Relaxed structures: SrAu2Ga2

One point defect at a time was put into SrAu2Ga2: Ga vacancy (5-fold site); Au vacancy (4-fold site); C interstitial. The perfect cell has 30 atoms. Its lattice was held, and the atoms relaxed.

A neutral Ga vacancy (5-fold site) in SrAu2Ga2 (P4/nmm), 30-atom cell, relaxed in r2SCAN:
{"group": "Cmm2", "cell": {"a": 6.384, "b": 19.151, "c": 10.488}, "sites": [["Au", "2a", 0, 0, 0.5969], ["Au", "2b", 0, 0.5, 0.3624], ["Au", "4c", 0.25, 0.25, 0.0023], ["Au", "4e", 0, 0.1679, 0.3703], ["Au", "4e", 0, 0.331, 0.6429], ["Au", "8f", 0.2258, 0.0758, 0.9974], ["Ga", "2b", 0, 0.5, 0.1167], ["Ga", "4c", 0.25, 0.25, 0.5048], ["Ga", "4e", 0, 0.1666, 0.1238], ["Ga", "4e", 0, 0.3402, 0.8882], ["Ga", "8f", 0.2335, 0.4123, 0.4988], ["Sr", "2a", 0, 0, 0.2549], ["Sr", "2b", 0, 0.5, 0.7517], ["Sr", "4e", 0, 0.1634, 0.7522], ["Sr", "4e", 0, 0.3327, 0.2453]]}

A neutral Ga vacancy (5-fold site) in SrAu2Ga2 (P4/nmm), 30-atom cell, relaxed in PBEsol:
{"group": "Cmm2", "cell": {"a": 6.325, "b": 18.976, "c": 10.45}, "sites": [["Au", "2a", 0, 0, 0.6031], ["Au", "2b", 0, 0.5, 0.363], ["Au", "4c", 0.25, 0.25, 0.0019], ["Au", "4e", 0, 0.1677, 0.3694], ["Au", "4e", 0, 0.3311, 0.643], ["Au", "8f", 0.225, 0.0752, 0.9958], ["Ga", "2b", 0, 0.5, 0.1185], ["Ga", "4c", 0.25, 0.25, 0.5042], ["Ga", "4e", 0, 0.1663, 0.1245], ["Ga", "4e", 0, 0.3405, 0.8877], ["Ga", "8f", 0.2355, 0.4127, 0.4991], ["Sr", "2a", 0, 0, 0.2546], ["Sr", "2b", 0, 0.5, 0.7515], ["Sr", "4e", 0, 0.1635, 0.7526], ["Sr", "4e", 0, 0.333, 0.2448]]}

A neutral Au vacancy (4-fold site) in SrAu2Ga2 (P4/nmm), 30-atom cell, relaxed in r2SCAN:
{"group": "C222", "cell": {"a": 6.384, "b": 19.151, "c": 10.488}, "sites": [["Au", "2b", 0, 0.5, 0], ["Au", "4g", 0, 0.1682, 0], ["Au", "4g", 0, 0.3242, 0], ["Au", "4k", 0.25, 0.25, 0.6145], ["Au", "8l", 0.2489, 0.0796, 0.3593], ["Ga", "2c", 0, 0.5, 0.5], ["Ga", "2d", 0, 0, 0.5], ["Ga", "4h", 0, 0.1594, 0.5], ["Ga", "4h", 0, 0.3412, 0.5], ["Ga", "4k", 0.25, 0.25, 0.861], ["Ga", "8l", 0.2496, 0.0849, 0.1121], ["Sr", "4k", 0.25, 0.25, 0.26], ["Sr", "8l", 0.2486, 0.0827, 0.7585]]}

A neutral Au vacancy (4-fold site) in SrAu2Ga2 (P4/nmm), 30-atom cell, relaxed in PBEsol:
{"group": "C222", "cell": {"a": 6.325, "b": 18.976, "c": 10.45}, "sites": [["Au", "2b", 0, 0.5, 0], ["Au", "4g", 0, 0.1704, 0], ["Au", "4g", 0, 0.3259, 0], ["Au", "4k", 0.25, 0.25, 0.6152], ["Au", "8l", 0.2484, 0.0795, 0.358], ["Ga", "2c", 0, 0.5, 0.5], ["Ga", "2d", 0, 0, 0.5], ["Ga", "4h", 0, 0.1594, 0.5], ["Ga", "4h", 0, 0.3411, 0.5], ["Ga", "4k", 0.25, 0.25, 0.86], ["Ga", "8l", 0.2436, 0.0838, 0.1117], ["Sr", "4k", 0.25, 0.25, 0.2597], ["Sr", "8l", 0.2496, 0.417, 0.7579]]}

A neutral C interstitial in SrAu2Ga2 (P4/nmm), 30-atom cell, relaxed in r2SCAN:
31
Lattice="4.514 4.514 0 -9.0281 4.514 0 0 0 10.4881" pbc="T T T"
Ga -0.057 2.2 1.085
Ga -4.571 2.449 1.458
Ga -4.322 6.715 1.458
Sr 2.285 4.542 2.39
Sr -2.185 4.52 2.683
Sr -6.765 4.587 2.683
Au 0.039 2.296 3.635
Au -4.409 2.217 3.976
Au -4.554 6.876 3.976
Ga -0.096 0.169 5.201
Ga -2.088 2.161 5.201
Ga 2.159 2.428 5.201
Ga 0.171 4.416 5.201
Ga -4.475 4.547 5.201
Ga -2.224 6.81 5.201
Au -2.143 4.481 6.425
Au -6.804 4.628 6.425
Au 2.291 4.548 6.768
Sr -4.447 2.257 7.719
Sr -4.514 6.838 7.719
Sr 0.045 2.302 8.012
Ga -6.641 4.395 8.944
Ga -2.376 4.644 8.944
Ga 2.387 4.644 9.317
Au -2.422 2.495 10.445
C 1.165 3.422 10.446
Au -4.476 4.549 10.445
Au -0.29 4.877 10.445
Au -6.408 6.481 10.445
Au -2.222 6.809 10.445
Au -4.276 8.863 10.445

A neutral C interstitial in SrAu2Ga2 (P4/nmm), 30-atom cell, relaxed in PBEsol:
31
Lattice="4.4726 4.4726 0 -8.9452 4.4726 0 0 0 10.4498" pbc="T T T"
Ga -0.071 2.165 1.085
Ga -4.534 2.427 1.467
Ga -4.282 6.647 1.467
Sr 2.258 4.494 2.382
Sr -6.705 4.547 2.675
Sr -2.162 4.477 2.675
Au 0.035 2.271 3.616
Au -4.369 2.194 3.96
Au -4.514 6.812 3.96
Ga -0.092 0.164 5.182
Ga -2.072 2.144 5.182
Ga 2.14 2.405 5.182
Ga 0.168 4.376 5.182
Ga -4.432 4.504 5.183
Ga -2.205 6.75 5.183
Au -2.122 4.441 6.405
Au -6.74 4.587 6.405
Au 2.273 4.51 6.748
Sr -4.404 2.234 7.69
Sr -4.475 6.777 7.69
Sr 0.051 2.287 7.983
Ga -6.575 4.355 8.898
Ga -2.354 4.606 8.898
Ga 2.379 4.616 9.278
Au -2.41 2.482 10.407
C 1.154 3.39 10.406
Au -4.436 4.508 10.407
Au -0.282 4.827 10.407
Au -6.354 6.427 10.407
Au -2.201 6.746 10.407
Au -4.227 8.771 10.407
